Magnetic moments of K2V5O13 (I4mm)

The starting structure is that of Cs2V5O13 (I4mm), with Cs replaced by K.

Method
VASP relaxed the atoms and the lattice in PBE+U, with PBE PAW potentials (O, K_sv, V_pv), a 520 eV cutoff, Gaussian smearing of 0.05 eV, U = 3.25 eV on V d and 4×4×4 k-points along the computed cell's own vectors. r2SCAN was run once at that geometry, with no U, from the same starting spins. The spins are collinear and spin–orbit coupling is left out, so no moment has an orbital part. An atom's moment is the part within a sphere round it, so the atoms' moments needn't add up to the cell's. In a test, such moments on V to Ni lay typically 0.2 to 0.4 μB from measured ordered moments.

Computing times, on virtual CPUs of a shared server
Method | k-points | Work | Runs | Total CPU time
PBE+U (VASP) | 4×4×4 | 1 cell of 20 atoms, relaxed | 3 | 56 min
r2SCAN (VASP) | 4×4×4 | 1 cell of 20 atoms, fixed geometry | 1 | 62 min
A total includes any relaxation, mostly from another method's geometry, and further runs for band edges, spin states, other properties or references, whose cells and meshes can differ.

The PBE+U formation energy is against the pure elements, each relaxed by the same method but with no U on V. It includes the fitted corrections of Wang et al. (2021) that the Materials Project uses: −0.687 eV for each O and −1.700 eV for each V. In a test on known compounds, such values lay typically 0.05 eV per atom from measured enthalpies, and over 0.18 in one case of ten. It doesn't show whether the crystal is stable against other compounds.

Structure
The crystal is tetragonal (I4mm). Its 20-atom cell in extended XYZ format, in Å:
20
Lattice="-3.9723 3.9723 5.5271 3.9723 -3.9723 5.5271 3.9723 3.9723 -5.5271" pbc="T T T"
O 3.972 1.826 5.251
O 3.972 -1.826 5.251
O -1.826 3.972 5.251
O 1.754 1.754 7.036
O 1.34 -1.34 4.342
O 1.34 1.34 4.342
O 2.218 2.218 1.508
O 1.754 -1.754 7.036
O 2.632 2.632 -1.186
O -1.34 1.34 4.342
O -1.754 1.754 7.036
O 1.826 3.972 5.251
O 0 0 2.172
K 3.972 0 2.812
K 0 3.972 2.812
V -2.22 2.22 5.534
V 2.22 2.22 5.534
V 0 0 3.815
V 2.22 -2.22 5.534
V 1.752 1.752 0.007

Spin moments in μB, in the same order of atoms:
PBE+U: 0.00 0.00 0.00 −0.01 −0.02 −0.02 −0.01 −0.01 −0.02 −0.02 −0.01 0.00 −0.10 0.00 0.00 0.05 0.05 0.97 0.05 0.05
r2SCAN: 0.00 0.00 0.00 −0.01 −0.02 −0.02 −0.01 −0.01 −0.02 −0.02 −0.01 0.00 −0.11 0.00 0.00 0.08 0.08 0.86 0.08 0.08

Results
Property | Method and value
Net spin moment of the 20-atom cell | PBE+U gives 1.00 μB, r2SCAN gives 1.00 μB
Formation energy | PBE+U gives −2.392 eV/atom
Volume | PBE+U gives 17.44 Å³ per atom

In PBE+U the state given has parallel spins, and a gap at the computed k-points. Its spins started with sizes of 3 μB on V. The crystal was relaxed from a start with parallel spins. No other order was tried, so the true one is left open. The relaxation kept the symmetry of the atoms and their starting spins. Any distortions of under 0.02 Å were then averaged out.